Crystal record: PdNi6Cu3Sn2 (P-3m1)

The starting structure is that of Ni2CuSn (Fm-3m), with 1/3 of the Sn replaced by Pd in one ordered arrangement.

The geometry is from r2SCAN (VASP, 500 eV cutoff) under symmetry constraints. Single-point runs followed with SOGGA (VASP). Values from PBEsol (VASP) and the machine-learned potential SevenNet-0 follow a separate relaxation.

Computing times, on virtual CPUs of a shared Intel Xeon server
Method | k-points | One run
r2SCAN (VASP) | 9×9×3 | not given
r2SCAN (GPAW) | 9×9×3 | 6.2 min on 8 CPUs
PBEsol (VASP) | 9×9×3 | not given
SOGGA (VASP) | 9×9×3 | not given
SevenNet-0 | n/a | under 1 s on 1 CPU
One run is the wall time to compute the 12-atom cell from scratch, at fixed geometry with those k-points, plus any analysis of its bands, orbitals and charges, which differs between methods.

A machine-learned potential finds that this structure, once disturbed, distorts and gains at least 29 meV per atom. The properties listed below are for a state with no moment on Ni. SOGGA is a GGA for solids, which keeps the gradient expansion to second order. The density of states is a broadened average over interpolated bands, and can be 20% or more from the value at the Fermi level itself.

data_PdNi6Cu3Sn2
_symmetry_space_group_name_H-M 'P-3m1'
_symmetry_Int_Tables_number 164
_cell_length_a 4.142
_cell_length_b 4.142
_cell_length_c 10.193
_cell_angle_alpha 90
_cell_angle_beta 90
_cell_angle_gamma 120
loop_
_atom_site_label
_atom_site_fract_x
_atom_site_fract_y
_atom_site_fract_z
Ni1 0 0 0.2487
Ni2 0.6667 0.3333 0.4174
Ni3 0.3333 0.6667 0.0829
Cu1 0.6667 0.3333 0.1574
Cu2 0 0 0.5
Pd1 0 0 0
Sn1 0.3333 0.6667 0.3302

Formation energy (eV/atom): r2SCAN gives −0.036, PBEsol gives −0.097, SevenNet-0 gives −0.078
Volume per atom (Å³): r2SCAN gives 12.62, PBEsol gives 12.46, SevenNet-0 gives 12.91
Density of states within 0.4 eV of E_F (states/eV per atom): r2SCAN gives 0.69, PBEsol gives 0.72, SOGGA gives 0.75

It has no band gap in r2SCAN, and the states at the Fermi level are mainly Ni d.

At 0 K, SevenNet-0 finds almost no stiffness against one strain.